Relaxed structures: ZrNBr

One point defect at a time was put into ZrNBr: N vacancy; Br vacancy. The perfect cell has 24 atoms. Its lattice was held, and the atoms relaxed.

A neutral N vacancy in ZrNBr (Pmmn), 24-atom cell, relaxed in r2SCAN+D3(BJ) (VASP):
{"group": "Fmm2", "cell": {"a": 8.208, "b": 14.442, "c": 17.402}, "sites": [["Br", "4a", 0, 0, 0.3292], ["Br", "4a", 0, 0, 0.8306], ["Br", "8c", 0, 0.248, 0.8288], ["Br", "16e", 0.245, 0.1263, 0.6705], ["N", "4a", 0, 0, 0.0221], ["N", "8c", 0, 0.2485, 0.0141], ["N", "16e", 0.245, 0.121, 0.4844], ["Zr", "8b", 0.25, 0.25, 0.0496], ["Zr", "8c", 0, 0.1238, 0.9505], ["Zr", "8c", 0, 0.1278, 0.4459], ["Zr", "8d", 0.2445, 0, 0.0522]]}

A neutral N vacancy in ZrNBr (Pmmn), 24-atom cell, relaxed in PBE+D3(BJ) (VASP):
{"group": "Fmm2", "cell": {"a": 8.216, "b": 14.414, "c": 17.334}, "sites": [["Br", "4a", 0, 0, 0.3282], ["Br", "4a", 0, 0, 0.83], ["Br", "8c", 0, 0.2479, 0.8282], ["Br", "16e", 0.2441, 0.1264, 0.6711], ["N", "4a", 0, 0, 0.0233], ["N", "8c", 0, 0.2486, 0.0146], ["N", "16e", 0.2449, 0.1208, 0.4839], ["Zr", "8b", 0.25, 0.25, 0.0496], ["Zr", "8c", 0, 0.1237, 0.9506], ["Zr", "8c", 0, 0.1277, 0.4457], ["Zr", "8d", 0.2448, 0, 0.0524]]}

A neutral Br vacancy in ZrNBr (Pmmn), 24-atom cell, spin-polarized, relaxed in r2SCAN+D3(BJ) (VASP):
{"group": "Fmm2", "cell": {"a": 8.208, "b": 14.442, "c": 17.402}, "sites": [["Br", "4a", 0, 0, 0.546], ["Br", "8c", 0, 0.2427, 0.0463], ["Br", "16e", 0.2497, 0.1236, 0.2043], ["N", "4a", 0, 0, 0.3605], ["N", "4a", 0, 0, 0.8622], ["N", "8c", 0, 0.2496, 0.8572], ["N", "16e", 0.2492, 0.126, 0.3911], ["Zr", "8b", 0.25, 0.25, 0.3228], ["Zr", "8c", 0, 0.1258, 0.4257], ["Zr", "8c", 0, 0.1279, 0.9239], ["Zr", "8d", 0.2498, 0, 0.8259]]}

A neutral Br vacancy in ZrNBr (Pmmn), 24-atom cell, spin-polarized, relaxed in PBE+D3(BJ) (VASP):
{"group": "Fmm2", "cell": {"a": 8.216, "b": 14.414, "c": 17.334}, "sites": [["Br", "4a", 0, 0, 0.5466], ["Br", "8c", 0, 0.2421, 0.0471], ["Br", "16e", 0.2495, 0.1233, 0.2036], ["N", "4a", 0, 0, 0.3599], ["N", "4a", 0, 0, 0.8624], ["N", "8c", 0, 0.2494, 0.8563], ["N", "16e", 0.2491, 0.1261, 0.3917], ["Zr", "8b", 0.25, 0.25, 0.3225], ["Zr", "8c", 0, 0.1259, 0.4258], ["Zr", "8c", 0, 0.1287, 0.9238], ["Zr", "8d", 0.2496, 0, 0.8262]]}
